Relaxed structures: Al4P3As

In Al4P3As, one P atom in 12 (site 2 of 3) was replaced by S, Se or Te. All runs used one cell of 32 atoms, in which the atoms and the lattice relaxed.

S substituting for P (site 2 of 3) in Al4P3As (R3m), 1 in 12, spin-polarized, relaxed in PBE (VASP):
{"group": "R3m", "cell": {"a": 7.868, "c": 38.308}, "sites": [["Al", "3a", 0, 0, 0.2518], ["Al", "3a", 0, 0, 0.4974], ["Al", "3a", 0, 0, 0.7497], ["Al", "3a", 0, 0, 0.9995], ["Al", "9b", 0.0009, 0.5005, 0.498], ["Al", "9b", 0.0014, 0.5007, 0.0003], ["Al", "9b", 0.1669, 0.3337, 0.5854], ["Al", "9b", 0.1724, 0.3448, 0.0831], ["As", "3a", 0, 0, 0.5623], ["As", "9b", 0.0001, 0.5, 0.5624], ["P", "3a", 0, 0, 0.3139], ["P", "3a", 0, 0, 0.8115], ["P", "9b", 0.0016, 0.5008, 0.8113], ["P", "9b", 0.1668, 0.3336, 0.6478], ["P", "9b", 0.1677, 0.3355, 0.3957], ["S", "3a", 0, 0, 0.0628]]}

Se substituting for P (site 2 of 3) in Al4P3As (R3m), 1 in 12, spin-polarized, relaxed in PBE (VASP):
{"group": "R3m", "cell": {"a": 7.887, "c": 38.455}, "sites": [["Al", "3a", 0, 0, 0.0019], ["Al", "3a", 0, 0, 0.2483], ["Al", "3a", 0, 0, 0.5029], ["Al", "3a", 0, 0, 0.7501], ["Al", "9b", 0.0217, 0.5109, 0.7493], ["Al", "9b", 0.1667, 0.3334, 0.5816], ["Al", "9b", 0.1672, 0.3345, 0.3353], ["Al", "9b", 0.1675, 0.335, 0.8332], ["As", "3a", 0, 0, 0.9376], ["As", "9b", 0.1667, 0.3334, 0.271], ["P", "3a", 0, 0, 0.1863], ["P", "3a", 0, 0, 0.6885], ["P", "9b", 0.0028, 0.5014, 0.4378], ["P", "9b", 0.1668, 0.3336, 0.0215], ["P", "9b", 0.1675, 0.3349, 0.5195], ["Se", "3a", 0, 0, 0.4372]]}

Te substituting for P (site 2 of 3) in Al4P3As (R3m), 1 in 12, spin-polarized, relaxed in PBE (VASP):
{"group": "R3m", "cell": {"a": 7.922, "c": 38.673}, "sites": [["Al", "3a", 0, 0, 0.0011], ["Al", "3a", 0, 0, 0.2485], ["Al", "3a", 0, 0, 0.506], ["Al", "3a", 0, 0, 0.7502], ["Al", "9b", 0.0398, 0.5199, 0.7478], ["Al", "9b", 0.1671, 0.3341, 0.582], ["Al", "9b", 0.1672, 0.3343, 0.3351], ["Al", "9b", 0.1673, 0.3347, 0.8334], ["As", "3a", 0, 0, 0.9375], ["As", "9b", 0.1667, 0.3335, 0.271], ["P", "3a", 0, 0, 0.1865], ["P", "3a", 0, 0, 0.6885], ["P", "9b", 0.0015, 0.5008, 0.6872], ["P", "9b", 0.0044, 0.5022, 0.4381], ["P", "9b", 0.1685, 0.3371, 0.5203], ["Te", "3a", 0, 0, 0.4367]]}
